Relaxed structures: LiZrIrSn

The Li and Ir atoms of LiZrIrSn were arranged in different patterns on the sites that they share. All patterns used one cell of 16 atoms with 8 of these sites, and the atoms and the lattice relaxed.

LiZrIrSn (P42/mmc), relaxed in r2SCAN (VASP):
{"group": "P4_2/mmc", "cell": {"a": 4.366, "c": 7.233}, "sites": [["Ir", "2f", 0.5, 0.5, 0.25], ["Li", "2e", 0, 0, 0.25], ["Sn", "2c", 0, 0.5, 0], ["Zr", "2d", 0, 0.5, 0.5]]}

LiZrIrSn (P42/mmc), relaxed in PBEsol (VASP):
{"group": "P4_2/mmc", "cell": {"a": 4.334, "c": 7.199}, "sites": [["Ir", "2f", 0.5, 0.5, 0.25], ["Li", "2e", 0, 0, 0.25], ["Sn", "2c", 0, 0.5, 0], ["Zr", "2d", 0, 0.5, 0.5]]}

LiZrIrSn (P-43m), unstable to distortion according to a learned potential, relaxed in PBEsol (VASP):
{"group": "P-43m", "cell": {"a": 6.455}, "sites": [["Ir", "1b", 0.5, 0.5, 0.5], ["Ir", "3c", 0, 0.5, 0.5], ["Li", "1a", 0, 0, 0], ["Li", "3d", 0, 0, 0.5], ["Sn", "4e", 0.2401, 0.2401, 0.7599], ["Zr", "4e", 0.2554, 0.2554, 0.2554]]}

LiZrIrSn (P4/nmm), relaxed in r2SCAN (VASP):
{"group": "P4/nmm", "origin": 2, "cell": {"a": 4.812, "c": 6.137}, "sites": [["Ir", "2b", 0.25, 0.75, 0.5], ["Li", "2a", 0.25, 0.75, 0], ["Sn", "2c", 0.25, 0.25, 0.2254], ["Zr", "2c", 0.25, 0.25, 0.7164]]}

LiZrIrSn (P4/nmm), relaxed in PBEsol (VASP):
{"group": "P4/nmm", "origin": 2, "cell": {"a": 4.764, "c": 6.106}, "sites": [["Ir", "2b", 0.25, 0.75, 0.5], ["Li", "2a", 0.25, 0.75, 0], ["Sn", "2c", 0.25, 0.25, 0.2273], ["Zr", "2c", 0.25, 0.25, 0.7203]]}
